Relaxed structures: MgCoCrS4

One point defect at a time was put into MgCoCrS4: S vacancy (next to 2 Co, 1 Cr and 1 Mg); Co vacancy; Cr-on-Co antisite. The perfect cell has 28 atoms. Its lattice was held, and the atoms relaxed.

MgCoCrS4 (Imma), spin-polarized, relaxed in PBEsol:
{"group": "Imma", "cell": {"a": 6.97, "b": 6.979, "c": 9.883}, "sites": [["Co", "4c", 0.25, 0.25, 0.25], ["Cr", "4a", 0, 0, 0], ["Mg", "4e", 0, 0.25, 0.625], ["S", "8h", 0, 0.041, 0.2389], ["S", "8i", 0.2262, 0.25, 0.0215]]}

A neutral S vacancy (next to 2 Co, 1 Cr and 1 Mg) in MgCoCrS4 (Imma), 28-atom cell, spin-polarized, relaxed in PBEsol:
27
Lattice="-6.9702 0 0 0 -6.9791 0 0 0 9.8831" pbc="T T T"
Cr 0 -0.062 0.018
S -5.405 -1.822 0.275
S -1.566 -1.822 0.275
Mg -3.485 -5.171 1.225
S 0 -0.341 2.385
Co -5.179 -1.68 2.483
Co -1.791 -1.68 2.483
S -3.485 -3.193 2.602
S -3.485 -0.225 2.571
Mg 0 -5.177 3.598
S -5.067 -1.75 4.724
S -1.903 -1.75 4.724
Cr -3.485 -6.973 4.897
Cr -3.485 -3.487 4.954
S -5.084 -5.218 5.123
S -1.886 -5.218 5.123
Mg 0 -1.719 6.175
S -3.485 -6.688 7.28
S -3.485 -3.769 7.315
Co -5.238 -5.227 7.411
Co -1.732 -5.227 7.411
S 0 -6.695 7.532
S 0 -3.775 7.52
Mg -3.485 -1.729 8.684
S -5.399 -5.284 9.683
S -1.571 -5.284 9.683
Cr 0 -3.539 9.849

A neutral Co vacancy in MgCoCrS4 (Imma), 28-atom cell, spin-polarized, relaxed in PBEsol:
{"group": "P2/m", "cell": {"a": 6.97, "b": 6.979, "c": 9.883, "beta": 90.0}, "sites": [["Co", "1a", 0, 0, 0], ["Co", "1f", 0, 0.5, 0.5], ["Co", "1h", 0.5, 0.5, 0.5], ["Cr", "4o", 0.2548, 0.2477, 0.2461], ["Mg", "2m", 0.2438, 0, 0.612], ["Mg", "2n", 0.2381, 0.5, 0.8774], ["S", "2m", 0.0202, 0, 0.2286], ["S", "2m", 0.4577, 0, 0.2754], ["S", "2n", 0.029, 0.5, 0.2756], ["S", "2n", 0.4813, 0.5, 0.2694], ["S", "4o", 0.2302, 0.2214, 0.0205], ["S", "4o", 0.2457, 0.2958, 0.4867]]}

A neutral Cr-on-Co antisite in MgCoCrS4 (Imma), 28-atom cell, spin-polarized, relaxed in PBEsol:
{"group": "P2/m", "cell": {"a": 6.97, "b": 6.979, "c": 9.883, "beta": 90.0}, "sites": [["Co", "1a", 0, 0, 0], ["Co", "1f", 0, 0.5, 0.5], ["Co", "1h", 0.5, 0.5, 0.5], ["Cr", "1d", 0.5, 0, 0], ["Cr", "4o", 0.2473, 0.2513, 0.2526], ["Mg", "2m", 0.2482, 0, 0.6221], ["Mg", "2n", 0.2485, 0.5, 0.8728], ["S", "2m", 0.0222, 0, 0.2289], ["S", "2m", 0.4732, 0, 0.2393], ["S", "2n", 0.0226, 0.5, 0.2736], ["S", "2n", 0.4751, 0.5, 0.2718], ["S", "4o", 0.2399, 0.2184, 0.0134], ["S", "4o", 0.2491, 0.2922, 0.49]]}
